Magnetic moments of Gd3CoNi (C2/m)

The starting structure is Crystallography Open Database 7234875.

Method
VASP relaxed the atoms and the lattice in PBE+U, with PBE PAW potentials (Co, Ni_pv, Gd), a 520 eV cutoff, Gaussian smearing of 0.1 eV, U = 6 eV on Gd f and 7×7×3 k-points along the computed cell's own vectors. The spins are collinear and spin–orbit coupling is left out, so no moment has an orbital part. An atom's moment is the part within a sphere round it, so the atoms' moments needn't add up to the cell's. In a test, such moments on V to Ni lay typically 0.2 to 0.4 μB from measured ordered moments. In a test, a search of spin orders like the one below ended with antiparallel spins for three in four known antiferromagnets, and with parallel ones for seven in eight ferromagnets.

Computing times, on virtual CPUs of a shared Intel Xeon server
Method | k-points | Work | Runs | Total CPU time
PBE+U (VASP) | 7×7×3 | 1 cell of 10 atoms, relaxed | 9 | 140 h
A total includes any relaxation, mostly from another method's geometry, and further runs for band edges, spin states, other properties or references, whose cells and meshes can differ.

The PBE+U formation energy is against the pure elements, each relaxed by the same method, and has no fitted corrections. In a test on known compounds, such values lay typically 0.05 eV per atom from measured enthalpies, and over 0.18 in one case of ten. It doesn't show whether the crystal is stable against other compounds.

Results
Property | Method and value
Net spin moment of the 10-atom cell | PBE+U gives 44.37 μB
Formation energy | PBE+U gives −0.216 eV/atom
Volume | PBE+U gives 23.20 Å³ per atom

In PBE+U the state given has antiparallel spins that don't cancel, and no gap or one of under 0.1 eV. Its spins started with sizes of 2.5 μB on Co, 1.5 μB on Ni and 7 μB on Gd. The crystal was first relaxed from a start with the spin of Gd opposed to those of the 3d metals, and two other patterns of signs were then tried at that geometry. The first state is the one given. The nearest other had antiparallel spins that cancel, and lay 18 meV per atom of Co or Gd above it. An order that wasn't tried may lie lower. The relaxation kept the symmetry of the atoms and their starting spins. Any distortions of under 0.02 Å were then averaged out.

Structure
The crystal is monoclinic, C2/m (No. 12), with a = 13.354 Å, b = 3.794 Å, c = 9.656 Å, β = 108.5°. These and the sites are of the conventional cell, and the computed one has 10 atoms.

Element | Site | Position | Spin moment in PBE+U (μB)
Co | 4i | 0.2381, 0, 0.2299 | −0.60
Ni | 4i | 0.0362, 0, 0.1386 | −0.10
Gd | 4i | 0.3651, 0, 0.0013 | 7.00
Gd | 4i | 0.3595, 0, 0.6313 | 7.06
Gd | 4i | 0.1060, 0, 0.6785 | 7.08

Experiment
The measured ordered moment of Gd is 7.37 μB at 5 K (Provino et al., 2016; it includes the orbital moment).